Relaxed structures: BaCaAg2As2

The amount of Zn in BaCaAg2As2 was varied, by putting it in place of one Ag atom in cells of 54, 24 and 12 atoms. In each cell the atoms and the lattice relaxed.

BaCaAg2As2 (P-3m1), relaxed in PBEsol (our DFT code):
{"group": "P-3m1", "cell": {"a": 4.501, "c": 8.178}, "sites": [["Ag", "2d", "1/3", "2/3", 0.2899], ["As", "2d", "1/3", "2/3", 0.7316], ["Ba", "1a", 0, 0, 0], ["Ca", "1b", 0, 0, 0.5]]}

BaCaAg2As2 (P-3m1), relaxed in PBEsol+D3(BJ) (GPAW):
{"group": "P-3m1", "cell": {"a": 4.465, "c": 7.923}, "sites": [["Ag", "2d", "1/3", "2/3", 0.2934], ["As", "2d", "1/3", "2/3", 0.7306], ["Ba", "1a", 0, 0, 0], ["Ca", "1b", 0, 0, 0.5]]}

BaCaAg2As2 (P-3m1), relaxed in vdW-DF2 (VASP):
{"group": "P-3m1", "cell": {"a": 4.725, "c": 8.578}, "sites": [["Ag", "2d", "1/3", "2/3", 0.293], ["As", "2d", "1/3", "2/3", 0.7361], ["Ba", "1a", 0, 0, 0], ["Ca", "1b", 0, 0, 0.5]]}

Zn substituting for Ag in BaCaAg2As2 (P-3m1), 5.56% Zn, relaxed in r2SCAN (our DFT code):
{"group": "R3m", "cell": {"a": 13.63, "c": 25.026}, "sites": [["Ag", "3a", 0, 0, 0.3178], ["Ag", "3a", 0, 0, 0.6501], ["Ag", "9b", 0.2212, 0.1106, 0.461], ["Ag", "9b", 0.2221, 0.4442, 0.4599], ["Ag", "9b", 0.2222, 0.4443, 0.7932], ["Ag", "18c", 0.0022, 0.3349, 0.6516], ["As", "3a", 0, 0, 0.1296], ["As", "3a", 0, 0, 0.4666], ["As", "3a", 0, 0, 0.7991], ["As", "9b", 0.2115, 0.1058, 0.9792], ["As", "9b", 0.2221, 0.4443, 0.3122], ["As", "9b", 0.2222, 0.4444, 0.9785], ["As", "18c", 0.0002, 0.3335, 0.1313], ["Ba", "9b", 0.1088, 0.5544, 0.5541], ["Ba", "9b", 0.1102, 0.5551, 0.2222], ["Ba", "9b", 0.1111, 0.2222, 0.2224], ["Ca", "9b", 0.1077, 0.5538, 0.7239], ["Ca", "9b", 0.11, 0.2199, 0.7226], ["Ca", "9b", 0.111, 0.2219, 0.3887], ["Zn", "3a", 0, 0, 0.9853]]}

Zn substituting for Ag in BaCaAg2As2 (P-3m1), 5.56% Zn, relaxed in PBEsol (our DFT code):
{"group": "R3m", "cell": {"a": 13.506, "c": 24.46}, "sites": [["Ag", "3a", 0, 0, 0.3181], ["Ag", "3a", 0, 0, 0.651], ["Ag", "9b", 0.2207, 0.1104, 0.4619], ["Ag", "9b", 0.222, 0.444, 0.7925], ["Ag", "9b", 0.2222, 0.4444, 0.4595], ["Ag", "18c", 0.0016, 0.3344, 0.6526], ["As", "3a", 0, 0, 0.1196], ["As", "3a", 0, 0, 0.4662], ["As", "3a", 0, 0, 0.7984], ["As", "9b", 0.2135, 0.1068, 0.9786], ["As", "9b", 0.2219, 0.111, 0.31], ["As", "9b", 0.222, 0.444, 0.3112], ["As", "18c", 0.0001, 0.3336, 0.1313], ["Ba", "9b", 0.1094, 0.5547, 0.2227], ["Ba", "9b", 0.1106, 0.5553, 0.8888], ["Ba", "9b", 0.111, 0.2221, 0.8886], ["Ca", "9b", 0.1031, 0.5515, 0.7236], ["Ca", "9b", 0.1103, 0.2206, 0.7223], ["Ca", "9b", 0.1107, 0.2214, 0.3888], ["Zn", "3a", 0, 0, 0.9975]]}

Zn substituting for Ag in BaCaAg2As2 (P-3m1), 5.56% Zn, relaxed in vdW-DF2 (VASP):
{"group": "R3m", "cell": {"a": 14.189, "c": 25.7}, "sites": [["Ag", "3a", 0, 0, 0.32], ["Ag", "3a", 0, 0, 0.6513], ["Ag", "9b", 0.2206, 0.1103, 0.4585], ["Ag", "9b", 0.2219, 0.4439, 0.4584], ["Ag", "9b", 0.2221, 0.4443, 0.7906], ["Ag", "18c", 0.0025, 0.3347, 0.6532], ["As", "3a", 0, 0, 0.1328], ["As", "3a", 0, 0, 0.4691], ["As", "3a", 0, 0, 0.8011], ["As", "9b", 0.2111, 0.1055, 0.9776], ["As", "9b", 0.2221, 0.4442, 0.3107], ["As", "9b", 0.2222, 0.4443, 0.977], ["As", "18c", 0.0004, 0.3335, 0.1337], ["Ba", "9b", 0.1079, 0.5539, 0.554], ["Ba", "9b", 0.1106, 0.5553, 0.2219], ["Ba", "9b", 0.1109, 0.2218, 0.2222], ["Ca", "9b", 0.1074, 0.5537, 0.7238], ["Ca", "9b", 0.1091, 0.2182, 0.7229], ["Ca", "9b", 0.1103, 0.5552, 0.0553], ["Zn", "3a", 0, 0, 0.986]]}

Zn substituting for Ag in BaCaAg2As2 (P-3m1), 5.56% Zn, relaxed in HSE06 (our DFT code):
{"group": "R3m", "cell": {"a": 13.673, "c": 25.052}, "sites": [["Ag", "3a", 0, 0, 0.3177], ["Ag", "3a", 0, 0, 0.65], ["Ag", "9b", 0.2212, 0.1106, 0.4611], ["Ag", "9b", 0.222, 0.4441, 0.4599], ["Ag", "9b", 0.2222, 0.4443, 0.7929], ["Ag", "18c", 0.0019, 0.3347, 0.6516], ["As", "3a", 0, 0, 0.1292], ["As", "3a", 0, 0, 0.4669], ["As", "3a", 0, 0, 0.7998], ["As", "9b", 0.2122, 0.1061, 0.9789], ["As", "9b", 0.2222, 0.4443, 0.3119], ["As", "9b", 0.2222, 0.4443, 0.9781], ["As", "18c", 0.0002, 0.3334, 0.1319], ["Ba", "9b", 0.109, 0.5545, 0.5541], ["Ba", "9b", 0.1104, 0.5552, 0.2221], ["Ba", "9b", 0.111, 0.2221, 0.2223], ["Ca", "9b", 0.1071, 0.5536, 0.7239], ["Ca", "9b", 0.1098, 0.2197, 0.7227], ["Ca", "9b", 0.1109, 0.2218, 0.3888], ["Zn", "3a", 0, 0, 0.9858]]}

Zn substituting for Ag in BaCaAg2As2 (P-3m1), 12.5% Zn, relaxed in r2SCAN (our DFT code):
{"group": "P3m1", "cell": {"a": 9.057, "c": 8.385}, "sites": [["Ag", "1a", 0, 0, 0.7176], ["Ag", "3d", 0.1674, 0.3348, 0.2842], ["Ag", "3d", 0.5002, 0.0004, 0.7174], ["As", "1a", 0, 0, 0.2709], ["As", "1c", "2/3", "1/3", 0.7237], ["As", "3d", 0.1671, 0.3342, 0.726], ["As", "3d", 0.5063, 0.0126, 0.2715], ["Ba", "1b", "1/3", "2/3", 0.0001], ["Ba", "3d", 0.3308, 0.1654, 0.9964], ["Ca", "1b", "1/3", "2/3", 0.5043], ["Ca", "3d", 0.3293, 0.1646, 0.5034], ["Zn", "1c", "2/3", "1/3", 0.2866]]}

Zn substituting for Ag in BaCaAg2As2 (P-3m1), 12.5% Zn, relaxed in PBEsol (our DFT code):
{"group": "P3m1", "cell": {"a": 8.974, "c": 8.21}, "sites": [["Ag", "1a", 0, 0, 0.7177], ["Ag", "3d", 0.1671, 0.3343, 0.2864], ["Ag", "3d", 0.5, 0.0001, 0.7158], ["As", "1a", 0, 0, 0.2687], ["As", "1c", "2/3", "1/3", 0.72], ["As", "3d", 0.1671, 0.3341, 0.7268], ["As", "3d", 0.5052, 0.0103, 0.27], ["Ba", "1b", "1/3", "2/3", 0.0002], ["Ba", "3d", 0.3315, 0.1658, 0.9968], ["Ca", "1b", "1/3", "2/3", 0.5027], ["Ca", "3d", 0.3287, 0.1644, 0.5034], ["Zn", "1c", "2/3", "1/3", 0.293]]}

Zn substituting for Ag in BaCaAg2As2 (P-3m1), 12.5% Zn, relaxed in vdW-DF2 (VASP):
{"group": "P3m1", "cell": {"a": 9.462, "c": 8.56}, "sites": [["Ag", "1b", "1/3", "2/3", 0.7072], ["Ag", "3d", 0.3324, 0.1662, 0.7108], ["Ag", "3d", 0.5012, 0.0024, 0.2925], ["As", "1a", 0, 0, 0.7316], ["As", "1b", "1/3", "2/3", 0.2626], ["As", "3d", 0.3193, 0.1597, 0.268], ["As", "3d", 0.5003, 0.0006, 0.7328], ["Ba", "1c", "2/3", "1/3", 0.9998], ["Ba", "3d", 0.1684, 0.3369, 0.9959], ["Ca", "1c", "2/3", "1/3", 0.5077], ["Ca", "3d", 0.1673, 0.3347, 0.5028], ["Zn", "1a", 0, 0, 0.2827]]}

Zn substituting for Ag in BaCaAg2As2 (P-3m1), 12.5% Zn, relaxed in HSE06 (our DFT code):
{"group": "P3m1", "cell": {"a": 9.069, "c": 8.42}, "sites": [["Ag", "1b", "1/3", "2/3", 0.7182], ["Ag", "3d", 0.3325, 0.1662, 0.7182], ["Ag", "3d", 0.5003, 0.0007, 0.2866], ["As", "1a", 0, 0, 0.7279], ["As", "1b", "1/3", "2/3", 0.2684], ["As", "3d", 0.3223, 0.1612, 0.2706], ["As", "3d", 0.5006, 0.0011, 0.7273], ["Ba", "1c", "2/3", "1/3", 0.0012], ["Ba", "3d", 0.168, 0.3361, 0.9963], ["Ca", "1c", "2/3", "1/3", 0.507], ["Ca", "3d", 0.1674, 0.3347, 0.5036], ["Zn", "1a", 0, 0, 0.2697]]}

Zn substituting for Ag in BaCaAg2As2 (P-3m1), 25% Zn, relaxed in r2SCAN (our DFT code):
12
Lattice="4.5285 0 0 -2.2642 3.9218 0 0 0 16.7653" pbc="T T T"
Zn 0 2.615 2.237
As 2.264 1.307 2.331
Ca 0 0 4.262
Ag 2.264 1.307 6.04
As 0 2.615 6.08
Ba 0 0 8.433
As 2.264 1.307 10.591
Ag 0 2.615 10.852
Ca 0 0 12.584
Ag 2.264 1.307 14.407
As 0 2.615 14.433
Ba 0 0 16.725

Zn substituting for Ag in BaCaAg2As2 (P-3m1), 25% Zn, relaxed in PBEsol (our DFT code):
12
Lattice="4.4966 0 0 -2.2483 3.8941 0 0 0 16.2906" pbc="T T T"
As 2.248 1.298 2.243
Zn 0 2.596 2.343
Ca 0 0 4.126
Ag 2.248 1.298 5.836
As 0 2.596 5.849
Ba 0 0 8.156
As 2.248 1.298 10.31
Ag 0 2.596 10.504
Ca 0 0 12.218
Ag 2.248 1.298 13.951
As 0 2.596 14.098
Ba 0 0 16.256

Zn substituting for Ag in BaCaAg2As2 (P-3m1), 25% Zn, relaxed in PBEsol+D3(BJ) (GPAW):
12
Lattice="4.4635 0 0 -2.2318 3.8655 0 0 0 15.7219" pbc="T T T"
As 2.232 1.289 2.164
Zn 0 2.577 2.349
Ca 0 0 3.968
Ag 2.232 1.289 5.615
As 0 2.577 5.587
Ba 0 0 7.863
As 2.232 1.289 9.942
Ag 0 2.577 10.17
Ca 0 0 11.792
Ag 2.232 1.289 13.447
As 0 2.577 13.59
Ba 0 0 15.708

Zn substituting for Ag in BaCaAg2As2 (P-3m1), 25% Zn, relaxed in vdW-DF2 (VASP):
12
Lattice="4.7309 0 0 -2.3654 4.0971 0 0 0 17.1374" pbc="T T T"
Zn 0 2.731 2.308
As 2.365 1.366 2.375
Ca 0 0 4.354
Ag 2.365 1.366 6.107
As 0 2.731 6.267
Ba 0 0 8.597
As 2.365 1.366 10.815
Ag 0 2.731 11.111
Ca 0 0 12.857
Ag 2.365 1.366 14.665
As 0 2.731 14.847
Ba 0 0 17.089

Zn substituting for Ag in BaCaAg2As2 (P-3m1), 25% Zn, relaxed in HSE06 (VASP):
12
Lattice="4.5636 0 0 -2.2818 3.9522 0 0 0 16.5809" pbc="T T T"
As 2.282 1.317 2.281
Zn 0 2.635 2.348
Ca 0 0 4.194
Ag 2.282 1.317 5.934
As 0 2.635 5.984
Ba 0 0 8.298
As 2.282 1.317 10.497
Ag 0 2.635 10.677
Ca 0 0 12.441
Ag 2.282 1.317 14.209
As 0 2.635 14.362
Ba 0 0 16.551
